Relaxed structures: Cs2HfCl4Br2

In Cs2HfCl4Br2, every Hf atom was replaced by Ti, Zr or Sn. Each began in the structure of Cs2HfCl4Br2, and the atoms and the lattice relaxed within its symmetry.

Cs2HfCl4Br2 (C2/m), relaxed in vdW-DF2 (VASP):
{"group": "C2/m", "cell": {"a": 13.128, "b": 7.516, "c": 6.203, "beta": 91.36}, "sites": [["Br", "4i", 0.1688, 0, 0.7647], ["Cl", "8j", 0.0779, 0.2379, 0.2319], ["Cs", "4i", 0.1612, 0.5, 0.7301], ["Hf", "2a", 0, 0, 0]]}

Cs2HfCl4Br2 (C2/m), relaxed in r2SCAN+D3(BJ) (our DFT code):
{"group": "C2/m", "cell": {"a": 12.824, "b": 7.357, "c": 6.088, "beta": 91.06}, "sites": [["Br", "4i", 0.1681, 0, 0.7621], ["Cl", "8j", 0.0785, 0.2382, 0.2309], ["Cs", "4i", 0.1619, 0.5, 0.7358], ["Hf", "2a", 0, 0, 0]]}

Cs2HfCl4Br2 (C2/m), relaxed in LDA (SIESTA):
{"group": "C2/m", "cell": {"a": 12.405, "b": 7.136, "c": 5.857, "beta": 91.28}, "sites": [["Br", "4i", 0.1695, 0, 0.7534], ["Cl", "8j", 0.0813, 0.2427, 0.2366], ["Cs", "4i", 0.1608, 0.5, 0.7435], ["Hf", "2a", 0, 0, 0]]}

Cs2TiCl4Br2 (C2/m), relaxed in PBEsol (our DFT code):
{"group": "C2/m", "cell": {"a": 12.467, "b": 7.233, "c": 6.052, "beta": 90.1}, "sites": [["Br", "4i", 0.1649, 0, 0.7615], ["Cl", "8j", 0.0769, 0.2294, 0.2205], ["Cs", "4i", 0.1633, 0.5, 0.7477], ["Ti", "2a", 0, 0, 0]]}

Cs2TiCl4Br2 (C2/m), relaxed in vdW-DF2 (VASP):
{"group": "C2/m", "cell": {"a": 12.869, "b": 7.435, "c": 6.14, "beta": 91.36}, "sites": [["Br", "4i", 0.1647, 0, 0.7653], ["Cl", "8j", 0.0772, 0.2303, 0.2255], ["Cs", "4i", 0.1606, 0.5, 0.7307], ["Ti", "2a", 0, 0, 0]]}

Cs2ZrCl4Br2 (C2/m), relaxed in vdW-DF2 (VASP):
{"group": "C2/m", "cell": {"a": 13.169, "b": 7.537, "c": 6.204, "beta": 91.4}, "sites": [["Br", "4i", 0.1694, 0, 0.7628], ["Cl", "8j", 0.0785, 0.2397, 0.2336], ["Cs", "4i", 0.1609, 0.5, 0.731], ["Zr", "2a", 0, 0, 0]]}

Cs2SnCl4Br2 (C2/m), unstable to distortion according to a learned potential, relaxed in PBEsol (our DFT code):
{"group": "C2/m", "cell": {"a": 12.661, "b": 7.356, "c": 6.296, "beta": 90.07}, "sites": [["Br", "4i", 0.1679, 0, 0.2404], ["Cl", "8j", 0.0815, 0.2394, 0.7823], ["Cs", "4i", 0.1633, 0.5, 0.2419], ["Sn", "2a", 0, 0, 0]]}

Cs2SnCl4Br2 (C2/m), unstable to distortion according to a learned potential, relaxed in vdW-DF2 (VASP):
{"group": "C2/m", "cell": {"a": 13.08, "b": 7.557, "c": 6.284, "beta": 91.55}, "sites": [["Br", "4i", 0.1688, 0, 0.7636], ["Cl", "8j", 0.0819, 0.2428, 0.2295], ["Cs", "4i", 0.1601, 0.5, 0.7359], ["Sn", "2a", 0, 0, 0]]}

Cs2SnCl4Br2 (C2/m), unstable to distortion according to a learned potential, relaxed in r2SCAN+D3(BJ) (our DFT code):
{"group": "C2/m", "cell": {"a": 12.742, "b": 7.365, "c": 6.16, "beta": 90.87}, "sites": [["Br", "4i", 0.1678, 0, 0.7637], ["Cl", "8j", 0.0804, 0.2394, 0.226], ["Cs", "4i", 0.1618, 0.5, 0.7391], ["Sn", "2a", 0, 0, 0]]}

Cs2SnCl4Br2 (C2/m), unstable to distortion according to a learned potential, relaxed in LDA (SIESTA):
{"group": "C2/m", "cell": {"a": 12.406, "b": 7.171, "c": 5.947, "beta": 91.62}, "sites": [["Br", "4i", 0.1703, 0, 0.7546], ["Cl", "8j", 0.0855, 0.249, 0.2325], ["Cs", "4i", 0.1597, 0.5, 0.7444], ["Sn", "2a", 0, 0, 0]]}

Cs2TiCl4Br2 (C2/m), held on the lattice of Cs2HfCl4Br2, relaxed in r2SCAN (our DFT code):
{"group": "C2/m", "cell": {"a": 12.945, "b": 7.432, "c": 6.188, "beta": 90.8}, "sites": [["Br", "4i", 0.1607, 0, 0.7684], ["Cl", "8j", 0.075, 0.2253, 0.2181], ["Cs", "4i", 0.1633, 0.5, 0.7446], ["Ti", "2a", 0, 0, 0]]}

Cs2TiCl4Br2 (C2/m), held on the lattice of Cs2HfCl4Br2, relaxed in PBEsol (our DFT code):
{"group": "C2/m", "cell": {"a": 12.745, "b": 7.327, "c": 6.122, "beta": 90.48}, "sites": [["Br", "4i", 0.1614, 0, 0.764], ["Cl", "8j", 0.0759, 0.2268, 0.2179], ["Cs", "4i", 0.1638, 0.5, 0.7547], ["Ti", "2a", 0, 0, 0]]}

Cs2TiCl4Br2 (C2/m), held on the lattice of Cs2HfCl4Br2, relaxed in vdW-DF2 (VASP):
{"group": "C2/m", "cell": {"a": 13.128, "b": 7.516, "c": 6.204, "beta": 91.33}, "sites": [["Br", "4i", 0.1633, 0, 0.7688], ["Cl", "8j", 0.0753, 0.228, 0.2239], ["Cs", "4i", 0.1613, 0.5, 0.7321], ["Ti", "2a", 0, 0, 0]]}

Cs2TiCl4Br2 (C2/m), held on the lattice of Cs2HfCl4Br2, relaxed in HSE06 (our DFT code):
{"group": "C2/m", "cell": {"a": 13.084, "b": 7.538, "c": 6.411, "beta": 90.81}, "sites": [["Br", "4i", 0.1595, 0, 0.2302], ["Cl", "8j", 0.0727, 0.2205, 0.7936], ["Cs", "4i", 0.1669, 0.5, 0.2354], ["Ti", "2a", 0, 0, 0]]}
